Relaxed structures: BiTaO2Se2

In BiTaO2Se2, a fraction x of the Bi atoms was replaced by P. Every composition used one cell of 12 atoms with 2 of these sites, and the atoms and the lattice relaxed.

BiTaO2Se2 (Pm), relaxed in PBEsol (VASP):
{"group": "Pm", "cell": {"a": 5.522, "b": 3.532, "c": 6.771, "beta": 110.94}, "sites": [["Bi", "1b", 0.0333, 0.5, 0.5223], ["O", "1a", 0.2268, 0, 0.8132], ["O", "1b", 0.1934, 0.5, 0.1527], ["Se", "1a", 0.7312, 0, 0.23], ["Se", "1b", 0.7298, 0.5, 0.765], ["Ta", "1a", 0.0854, 0, 0.0167]]}

PTaO2Se2 (Pm), relaxed in PBEsol (VASP):
{"group": "Pm", "cell": {"a": 5.845, "b": 3.352, "c": 6.367, "beta": 110.98}, "sites": [["O", "1a", 0.2371, 0, 0.8075], ["O", "1b", 0.2038, 0.5, 0.1728], ["P", "1b", 0.9699, 0.5, 0.5067], ["Se", "1a", 0.7456, 0, 0.2559], ["Se", "1b", 0.7488, 0.5, 0.7459], ["Ta", "1a", 0.0947, 0, 0.0112]]}
